Trigonal Cs3Gd2Br9 from first principles

The starting structure is that of Cs3Y2Cl9 (R-3c), with Y replaced by Gd, and Cl replaced by Br.

Method
VASP relaxed the atoms and the lattice in PBE+U, with PBE PAW potentials (Br, Cs_sv, Gd), a 520 eV cutoff, Gaussian smearing of 0.05 eV, U = 6 eV on Gd f and 2×2×2 k-points along the computed cell's own vectors. The spins are collinear and spin–orbit coupling is left out, so no moment has an orbital part. An atom's moment is the part within a sphere round it, so the atoms' moments needn't add up to the cell's. In a test, a search of spin orders like the one below ended with antiparallel spins for three in four known antiferromagnets, and with parallel ones for seven in eight ferromagnets.

Computing times, on virtual CPUs of a shared server
Method | k-points | Work | Runs | Total CPU time
PBE+U (VASP) | 2×2×2 | 1 cell of 28 atoms, relaxed | 6 | 12 h
A total includes any relaxation, mostly from another method's geometry, and further runs for band edges, spin states, other properties or references, whose cells and meshes can differ.

The PBE+U formation energy is against the pure elements, each relaxed by the same method. It includes the fitted corrections of Wang et al. (2021) that the Materials Project uses: −0.534 eV for each Br. In a test on known compounds, such values lay typically 0.05 eV per atom from measured enthalpies, and over 0.18 in one case of ten. It doesn't show whether the crystal is stable against other compounds.

Structure
The crystal is trigonal (R-3c). Its 28-atom cell in POSCAR format:
Cs3Gd2Br9
1.0
7.0167 4.0511 6.7266
-7.0167 4.0511 6.7266
0 -8.1022 6.7266
Br Cs Gd
18 6 4
Direct
0.0947 0.4053 0.25
0.25 0.0947 0.4053
0.4053 0.25 0.0947
0.5947 0.75 0.9053
0.9053 0.5947 0.75
0.75 0.9053 0.5947
0.2332 0.4173 0.5825
0.5825 0.2332 0.4173
0.4173 0.5825 0.2332
0.7332 0.0825 0.9173
0.9173 0.7332 0.0825
0.0825 0.9173 0.7332
0.7668 0.5827 0.4175
0.4175 0.7668 0.5827
0.5827 0.4175 0.7668
0.2668 0.9175 0.0827
0.0827 0.2668 0.9175
0.9175 0.0827 0.2668
0.0872 0.75 0.4128
0.4128 0.0872 0.75
0.75 0.4128 0.0872
0.5872 0.9128 0.25
0.25 0.5872 0.9128
0.9128 0.25 0.5872
0.8488 0.8488 0.8488
0.3488 0.3488 0.3488
0.1512 0.1512 0.1512
0.6512 0.6512 0.6512

Spin moments in μB, in the same order of atoms:
PBE+U: −0.02 −0.02 −0.02 −0.02 −0.02 −0.02 −0.02 −0.02 −0.02 −0.02 −0.02 −0.02 −0.02 −0.02 −0.02 −0.02 −0.02 −0.02 0.00 0.00 0.00 0.00 0.00 0.00 6.86 6.86 6.86 6.86

Results
Net spin moment of the 28-atom cell: PBE+U gives 28.00 μB
Formation energy: PBE+U gives −2.249 eV/atom
Volume: PBE+U gives 40.97 Å³ per atom

In PBE+U the state given has parallel spins, and a gap at the computed k-points. Its spins started with sizes of 7 μB on Gd. The crystal was first relaxed from a start with parallel spins, and two other patterns of signs were then tried at that geometry. The first state is the one given. The nearest other had antiparallel spins that cancel, and lay within 1 meV per atom of Gd of it, above or below. So small a difference leaves the true order open. The relaxation kept the symmetry of the atoms and their starting spins. Any distortions of under 0.02 Å were then averaged out.